Relaxed structures: SrPd2As2

In SrPd2As2 at 8 GPa, every As atom was replaced by Ge or Sb. Each began in the structure of SrPd2As2, and the atoms and the lattice relaxed at 8 GPa within its symmetry.

SrPd2As2 (I4/mmm), at 8 GPa, relaxed in TPSS (VASP):
{"group": "I4/mmm", "cell": {"a": 4.263, "c": 10.182}, "sites": [["As", "4e", 0, 0, 0.3798], ["Pd", "4d", 0, 0.5, 0.25], ["Sr", "2a", 0, 0, 0]]}

SrPd2Ge2 (I4/mmm), at 8 GPa, relaxed in LDA (VASP):
{"group": "I4/mmm", "cell": {"a": 4.199, "c": 9.996}, "sites": [["Ge", "4e", 0, 0, 0.3763], ["Pd", "4d", 0, 0.5, 0.25], ["Sr", "2a", 0, 0, 0]]}

SrPd2Ge2 (I4/mmm), at 8 GPa, relaxed in PBE (CP2K):
{"group": "I4/mmm", "cell": {"a": 4.32, "c": 10.155}, "sites": [["Ge", "4e", 0, 0, 0.3751], ["Pd", "4d", 0, 0.5, 0.25], ["Sr", "2a", 0, 0, 0]]}

SrPd2Sb2 (I4/mmm), at 8 GPa, relaxed in LDA (VASP):
{"group": "I4/mmm", "cell": {"a": 4.438, "c": 10.643}, "sites": [["Pd", "4d", 0, 0.5, 0.25], ["Sb", "4e", 0, 0, 0.3715], ["Sr", "2a", 0, 0, 0]]}

SrPd2Sb2 (I4/mmm), at 8 GPa, relaxed in TPSS (VASP):
{"group": "I4/mmm", "cell": {"a": 4.493, "c": 10.796}, "sites": [["Pd", "4d", 0, 0.5, 0.25], ["Sb", "4e", 0, 0, 0.3719], ["Sr", "2a", 0, 0, 0]]}

SrPd2Sb2 (I4/mmm), at 8 GPa, relaxed in PBE (CP2K):
{"group": "I4/mmm", "cell": {"a": 4.55, "c": 10.891}, "sites": [["Pd", "4d", 0, 0.5, 0.25], ["Sb", "4e", 0, 0, 0.3724], ["Sr", "2a", 0, 0, 0]]}
